Relaxed structures: Ti3CN2

Films of Ti3CN2 were cut with (001) or (100) faces. Each has the bulk's composition, and bare surfaces. Indices refer to the conventional cell of the ordered crystal (P4/nmm). On the cubic axes of the simpler crystal in which C and N aren't told apart, (001) is of the type {100} and (100) is of the type {110}. The in-plane lattice was held at the bulk's, and all atoms relaxed.

Ti3CN2 (P4/nmm), relaxed in PBEsol:
{"group": "P4/nmm", "origin": 2, "cell": {"a": 2.992, "c": 12.717}, "sites": [["C", "2c", 0.25, 0.25, 0.5853], ["N", "2c", 0.25, 0.25, 0.2477], ["N", "2c", 0.25, 0.25, 0.9171], ["Ti", "2c", 0.25, 0.25, 0.0823], ["Ti", "2c", 0.25, 0.25, 0.4161], ["Ti", "2c", 0.25, 0.25, 0.7501]]}

The (001) surface of Ti3CN2 (P4/nmm), 12.7 Å film, relaxed in r2SCAN:
12
Lattice="3.0126 0 0 0 3.0126 0 0 0 23.5836" pbc="T T F"
C 0 1.506 6.461
Ti 1.506 0 6.576
N 1.506 0 8.604
Ti 0 1.506 8.623
Ti 1.506 0 10.725
N 0 1.506 10.743
N 1.506 0 12.84
Ti 0 1.506 12.858
Ti 1.506 0 14.96
N 0 1.506 14.98
Ti 0 1.506 17.008
C 1.506 0 17.123

The (001) surface of Ti3CN2 (P4/nmm), 12.7 Å film, relaxed in PBEsol:
12
Lattice="2.9917 0 0 0 2.9917 0 0 0 23.5836" pbc="T T F"
C 0 1.496 6.489
Ti 1.496 0 6.615
N 1.496 0 8.625
Ti 0 1.496 8.649
Ti 1.496 0 10.728
N 0 1.496 10.751
N 1.496 0 12.833
Ti 0 1.496 12.856
Ti 1.496 0 14.935
N 0 1.496 14.959
Ti 0 1.496 16.969
C 1.496 0 17.095

The (100) surface of Ti3CN2 (P4/nmm), 9.0 Å film, relaxed in r2SCAN:
36
Lattice="3.0126 0 0 0 12.812 0 0 0 20.4791" pbc="T T F"
C 1.506 5.296 6.425
N 1.506 9.673 6.547
N 1.506 1.026 6.556
Ti 1.506 3.247 6.645
Ti 1.506 7.449 6.566
Ti 1.506 11.747 6.683
Ti 0 1.081 7.864
Ti 0 5.342 7.939
C 0 7.48 7.897
Ti 0 9.589 7.881
N 0 3.189 7.967
N 0 11.755 7.986
N 1.506 1.053 9.497
Ti 1.506 3.201 9.491
C 1.506 5.311 9.491
Ti 1.506 7.489 9.516
N 1.506 9.647 9.484
Ti 1.506 11.75 9.477
Ti 0 1.062 11.002
N 0 3.165 10.995
Ti 0 5.323 10.963
C 0 7.501 10.988
Ti 0 9.611 10.988
N 0 11.759 10.982
N 1.506 1.057 12.493
Ti 1.506 7.47 12.541
N 1.506 9.623 12.512
Ti 1.506 3.223 12.598
C 1.506 5.332 12.582
Ti 1.506 11.731 12.615
Ti 0 1.065 13.796
Ti 0 9.565 13.834
N 0 3.139 13.932
Ti 0 5.363 13.913
N 0 11.786 13.923
C 0 7.516 14.054

The (100) surface of Ti3CN2 (P4/nmm), 9.0 Å film, relaxed in PBEsol:
36
Lattice="2.9917 0 0 0 12.7169 0 0 0 20.4791" pbc="T T F"
C 1.496 5.259 6.441
N 1.496 1.023 6.566
Ti 1.496 7.425 6.594
N 1.496 9.59 6.563
Ti 1.496 3.196 6.667
Ti 1.496 11.659 6.703
Ti 0 1.066 7.899
Ti 0 5.301 7.946
C 0 7.428 7.928
Ti 0 9.529 7.924
N 0 3.166 7.981
N 0 11.665 8.003
N 1.496 1.047 9.5
Ti 1.496 3.172 9.493
C 1.496 5.276 9.484
Ti 1.496 7.437 9.521
N 1.496 9.568 9.494
Ti 1.496 11.664 9.483
Ti 0 1.053 10.996
N 0 3.148 10.985
Ti 0 5.28 10.958
C 0 7.44 10.995
Ti 0 9.545 10.987
N 0 11.67 10.979
N 1.496 1.052 12.477
Ti 1.496 7.416 12.533
N 1.496 9.551 12.499
Ti 1.496 3.188 12.555
C 1.496 5.289 12.551
Ti 1.496 11.651 12.58
Ti 0 1.058 13.776
Ti 0 9.521 13.812
N 0 3.127 13.916
Ti 0 5.291 13.885
N 0 11.694 13.913
C 0 7.457 14.038
